Relaxed structures: AgCuSb

Films of AgCuSb were cut with (001) or (100) faces. Each has the bulk's composition, and bare surfaces. Indices refer to the conventional cell of the ordered crystal (I4/mmm). The in-plane lattice was held at the bulk's, and all atoms relaxed.

AgCuSb (I4/mmm), relaxed in PBEsol (VASP):
{"group": "I4/mmm", "cell": {"a": 4.17, "c": 12.566}, "sites": [["Ag", "4e", 0, 0, 0.1331], ["Cu", "4c", 0, 0.5, 0], ["Sb", "4e", 0, 0, 0.3569]]}

The (001) surface of AgCuSb (I4/mmm), 12.6 Å film, relaxed in r2SCAN (VASP):
12
Lattice="4.2267 0 0 0 4.2267 0 0 0 22.8774" pbc="T T F"
Sb 0 0 6.446
Ag 2.113 2.113 6.686
Cu 2.113 0 8.285
Cu 0 2.113 8.285
Sb 0 0 10.009
Ag 2.113 2.113 10.005
Ag 0 0 12.873
Sb 2.113 2.113 12.869
Cu 2.113 0 14.592
Cu 0 2.113 14.592
Ag 0 0 16.191
Sb 2.113 2.113 16.431

The (001) surface of AgCuSb (I4/mmm), 12.6 Å film, relaxed in PBEsol (VASP):
12
Lattice="4.1699 0 0 0 4.1699 0 0 0 22.8774" pbc="T T F"
Sb 0 0 6.426
Ag 2.085 2.085 6.685
Cu 2.085 0 8.292
Cu 0 2.085 8.292
Ag 2.085 2.085 9.995
Sb 0 0 10.06
Sb 2.085 2.085 12.817
Ag 0 0 12.883
Cu 2.085 0 14.585
Cu 0 2.085 14.585
Ag 0 0 16.193
Sb 2.085 2.085 16.451

The (100) surface of AgCuSb (I4/mmm), 8.3 Å film, relaxed in r2SCAN (VASP):
24
Lattice="12.6619 0 0 0 4.2267 0 0 0 19.2543" pbc="T T F"
Sb 1.521 2.113 6.362
Sb 11.141 2.113 6.362
Cu 0 0 6.487
Ag 4.709 2.113 6.533
Ag 7.953 2.113 6.533
Cu 6.331 0 6.838
Ag 1.686 0 8.522
Ag 10.976 0 8.522
Sb 4.436 0 8.58
Sb 8.226 0 8.58
Cu 6.331 2.113 8.634
Cu 0 2.113 8.767
Cu 6.331 0 10.487
Cu 0 0 10.62
Sb 1.895 2.113 10.674
Ag 4.645 2.113 10.733
Ag 8.017 2.113 10.733
Sb 10.767 2.113 10.674
Cu 0 2.113 12.416
Ag 1.622 0 12.722
Ag 11.04 0 12.722
Cu 6.331 2.113 12.767
Sb 4.81 0 12.892
Sb 7.852 0 12.892

The (100) surface of AgCuSb (I4/mmm), 8.3 Å film, relaxed in PBEsol (VASP):
24
Lattice="12.5662 0 0 0 4.1699 0 0 0 19.2543" pbc="T T F"
Cu 0 0 6.495
Sb 1.591 2.085 6.455
Sb 10.975 2.085 6.455
Ag 4.551 2.085 6.587
Ag 8.015 2.085 6.587
Cu 6.283 0 6.875
Ag 1.62 0 8.561
Sb 4.343 0 8.574
Sb 8.223 0 8.574
Ag 10.947 0 8.561
Cu 6.283 2.085 8.568
Cu 0 2.085 8.823
Cu 6.283 0 10.431
Cu 0 0 10.686
Sb 1.94 2.085 10.68
Ag 4.664 2.085 10.693
Ag 7.903 2.085 10.693
Sb 10.626 2.085 10.68
Cu 0 2.085 12.379
Ag 1.732 0 12.667
Ag 10.834 0 12.667
Sb 4.692 0 12.799
Sb 7.875 0 12.799
Cu 6.283 2.085 12.76
